Relaxed structures: Pb3ZrTi2O9

One point defect at a time was put into Pb3ZrTi2O9: Zr-on-Pb antisite (4-fold site); Pb vacancy (6-fold site). The perfect cell has 30 atoms. Its lattice was held, and the atoms relaxed.

A neutral Zr-on-Pb antisite (4-fold site) in Pb3ZrTi2O9 (Pm), 30-atom cell, relaxed in PBEsol (VASP):
30
Lattice="-5.7837 3.9672 0.1225 -5.7837 -3.9672 0.1225 3.5719 0 8.5365" pbc="T T T"
Zr -2.845 -1.994 0.252
Zr -2.845 1.994 0.252
Pb -11.374 0 0.447
O -2.524 0 0.453
Pb -5.788 0 0.59
O -4.606 -1.954 1.389
O -4.606 1.954 1.389
O -7.547 -1.393 1.993
O -7.547 1.393 1.993
O 0.033 0 2.737
Ti -5.244 -2.077 3.22
O -5.497 0 3.151
Pb -2.295 0 3.225
Ti -5.244 2.077 3.22
Zr -7.624 0 3.65
O -3.703 -2.409 4.129
O -3.703 2.409 4.129
O -6.748 -1.903 4.489
O -6.748 1.903 4.489
O -2.478 0 5.656
O -8.003 0 5.874
Pb 1.068 0 5.895
Ti -2.078 -1.924 5.988
Ti -2.078 1.924 5.988
Pb -4.856 0 6.124
O -3.72 -1.978 7.209
O -0.788 -1.727 7.202
O -0.788 1.727 7.202
O -3.72 1.978 7.209
O -5.404 0 8.427

A neutral Pb vacancy (6-fold site) in Pb3ZrTi2O9 (Pm), 30-atom cell, relaxed in PBEsol (VASP):
29
Lattice="-5.7837 3.9672 0.1225 -5.7837 -3.9672 0.1225 3.5719 0 8.5365" pbc="T T T"
Zr -8.541 -2.031 0.253
Zr -8.541 2.031 0.253
Pb -5.553 0 0.382
O -8.669 0 0.605
Pb -11.322 0 0.686
O -4.564 -1.949 1.45
O -4.564 1.949 1.45
O -1.644 -1.529 1.809
O -1.644 1.529 1.809
O -5.809 0 2.885
O 0.346 0 3.018
Ti -5.32 -1.912 3.181
Ti -5.32 1.912 3.181
Pb -8.17 0 3.345
Pb -1.944 0 3.472
O -3.833 -1.607 4.134
O -3.833 1.607 4.134
O -6.804 -1.967 4.507
O -6.804 1.967 4.507
O -2.268 0 5.671
O -8.201 0 5.84
Pb -4.693 0 5.922
Ti -2.086 -2.123 6.041
Ti -2.086 2.123 6.041
O -0.792 -2.258 7.223
O -0.792 2.258 7.223
O -3.546 -1.811 7.301
O -3.546 1.811 7.301
O 0.31 0 8.45
